Relaxed structures: Ag

Biaxial strain was applied to pure Ag in the (0001) plane. Positive strain is tensile. The atoms and the rest of the lattice relaxed, so that the only stress is the imposed one.

Ag (P63/mmc), -1% biaxial strain in the (0001) plane, relaxed in LDA (VASP):
{"group": "P6_3/mmc", "cell": {"a": 2.806, "c": 4.668}, "sites": [["Ag", "2c", "1/3", "2/3", 0.25]]}

Ag (P63/mmc), -2% biaxial strain in the (0001) plane, relaxed in LDA (VASP):
{"group": "P6_3/mmc", "cell": {"a": 2.778, "c": 4.713}, "sites": [["Ag", "2c", "1/3", "2/3", 0.25]]}

Ag (P63/mmc), -3% biaxial strain in the (0001) plane, relaxed in LDA (VASP):
{"group": "P6_3/mmc", "cell": {"a": 2.749, "c": 4.765}, "sites": [["Ag", "2c", "1/3", "2/3", 0.25]]}

Ag (P63/mmc), -3% biaxial strain in the (0001) plane, other dimensions held, relaxed in LDA (VASP):
{"group": "P6_3/mmc", "cell": {"a": 2.749, "c": 4.63}, "sites": [["Ag", "2c", "1/3", "2/3", 0.25]]}
